Relaxed structures: TiVC2

Films of TiVC2 with (110) faces were cut to different thicknesses. Each has the bulk's composition, and bare surfaces. Indices refer to the conventional cell of the ordered crystal (P4/mmm). On the cubic axes of the simpler crystal in which Ti and V aren't told apart, (110) is of the type {100}. The in-plane lattice was held at the bulk's, and all atoms relaxed.

The (110) surface of TiVC2 (P4/mmm), 4.2 Å film, relaxed in PBEsol:
8
Lattice="4.1947 0 0 0 4.205 0 0 0 15.1033" pbc="T T F"
C 0 0 6.485
Ti 2.097 0 6.527
C 2.097 2.103 6.466
V 0 2.103 6.635
V 0 0 8.468
C 2.097 0 8.637
C 0 2.103 8.619
Ti 2.097 2.103 8.576

The (110) surface of TiVC2 (P4/mmm), 8.4 Å film, relaxed in PBEsol:
16
Lattice="4.1947 0 0 0 4.205 0 0 0 19.3099" pbc="T T F"
C 0 0 6.492
Ti 2.097 0 6.544
C 2.097 2.103 6.45
V 0 2.103 6.659
V 0 0 8.644
C 2.097 0 8.583
C 0 2.103 8.58
Ti 2.097 2.103 8.631
C 0 0 10.73
Ti 2.097 0 10.679
V 0 2.103 10.666
C 2.097 2.103 10.727
V 0 0 12.651
C 0 2.103 12.818
Ti 2.097 2.103 12.766
C 2.097 0 12.86

The (110) surface of TiVC2 (P4/mmm), 12.6 Å film, relaxed in PBEsol:
24
Lattice="4.1947 0 0 0 4.205 0 0 0 23.5165" pbc="T T F"
C 0 0 6.482
Ti 2.097 0 6.543
C 2.097 2.103 6.452
V 0 2.103 6.661
V 0 0 8.633
C 2.097 0 8.584
C 0 2.103 8.584
Ti 2.097 2.103 8.635
C 0 0 10.707
Ti 2.097 0 10.711
V 0 2.103 10.68
C 2.097 2.103 10.702
V 0 0 12.836
C 2.097 0 12.814
C 0 2.103 12.809
Ti 2.097 2.103 12.806
C 0 0 14.933
Ti 2.097 0 14.881
V 0 2.103 14.884
C 2.097 2.103 14.932
V 0 0 16.855
C 0 2.103 17.035
Ti 2.097 2.103 16.974
C 2.097 0 17.064

The (110) surface of TiVC2 (P4/mmm), 16.8 Å film, relaxed in PBEsol:
32
Lattice="4.1947 0 0 0 4.205 0 0 0 27.7231" pbc="T T F"
C 0 0 6.481
Ti 2.097 0 6.546
C 2.097 2.103 6.462
V 0 2.103 6.666
C 2.097 0 8.587
C 0 2.103 8.585
Ti 2.097 2.103 8.632
V 0 0 8.651
C 0 0 10.714
Ti 2.097 0 10.705
V 0 2.103 10.687
C 2.097 2.103 10.707
V 0 0 12.796
C 2.097 0 12.812
C 0 2.103 12.813
Ti 2.097 2.103 12.808
C 0 0 14.91
Ti 2.097 0 14.915
V 0 2.103 14.927
C 2.097 2.103 14.911
V 0 0 17.036
C 2.097 0 17.016
C 0 2.103 17.009
Ti 2.097 2.103 17.018
C 0 0 19.138
Ti 2.097 0 19.092
V 0 2.103 19.072
C 2.097 2.103 19.136
V 0 0 21.057
C 0 2.103 21.243
Ti 2.097 2.103 21.177
C 2.097 0 21.261
